Computed properties of NbSnPt2S8 (C2/m)

The starting structure is that of SnS2 (P-3m1), with 1/2 of the Sn replaced by Pt and 1/4 of the Sn replaced by Nb in one ordered arrangement.

How was it computed?
Our DFT code relaxed the cell in r2SCAN+rVV10, with our DFT code's soft PAW datasets, plane waves to 500 eV, Gaussian smearing of 0.1 eV. That geometry also served for the hybrid HSE06 (our DFT code) and the hybrid HSE12 (our DFT code). A copy was also relaxed with rVV10 (our DFT code).

Computing times, on virtual CPUs of a shared Intel Xeon server
Method | k-points | One run
r2SCAN+rVV10 (our DFT code) | 9×5×9 | 2.5 min on 2 CPUs
r2SCAN+rVV10 (VASP) | 9×5×9 | not given
rVV10 (our DFT code) | 9×5×9 | 4 min on 1 CPU
OFR2 (VASP) | 9×5×9 | not given
r2SCAN+rVV10 (our DFT code, second run) | 9×5×9 | 2.1 min on 2 CPUs
HSE06 (our DFT code) | 9×5×9 | 1.8 min on 16 CPUs
HSE12 (our DFT code) | 9×5×9 | 2 min on 16 CPUs
One run is the wall time to compute the 12-atom cell from scratch, at fixed geometry with those k-points, plus any analysis of its bands, orbitals and charges, which differs between methods.

The formation energy's elemental references include the S8 molecule. HSE06 tends to make a metal's bands too wide and its moments too large, so a GGA is often nearer to measurement. HSE12 tends to make a metal's bands too wide and its moments too large, so a GGA is often nearer to measurement. HSE12 is a refit of the screened hybrid HSE06, with more exact exchange. The density of states is a broadened average over interpolated bands, and can be 20% or more from the value at the Fermi level itself.

Where are the atoms?
The crystal is monoclinic (C2/m). Its primitive cell in extended XYZ format, in Å:
12
Lattice="0 3.535 0 -1.5312 0 6.0894 9.8733 -1.7675 5.8106" pbc="T T T"
S 5.471 0 5.756
S 7.947 1.768 7.533
S 4.704 1.768 8.795
S 7.214 0 10.424
S 0.395 0 4.367
S 2.871 1.768 6.144
S 1.128 1.768 1.476
S 3.638 0 3.105
Nb -0.766 1.768 3.045
Sn 0 0 0
Pt 4.555 1.768 4.429
Pt 3.787 0 7.471

What does the calculation predict?
Formation energy (eV/atom): r2SCAN+rVV10 gives −0.683, rVV10 gives −0.616
Volume per atom (Å³): r2SCAN+rVV10 gives 20.33, rVV10 gives 20.80
Density of states within 0.4 eV of E_F (states/eV per atom): r2SCAN+rVV10 gives 0.20, HSE06 gives 0.16, rVV10 gives 0.24, HSE12 gives 0.14

It has no band gap in r2SCAN+rVV10, and the states at the Fermi level are mainly Nb d and S p. It has none in HSE06 or HSE12 either. The tight-binding model GFN1-xTB has no result, as it relaxes the crystal to another structure.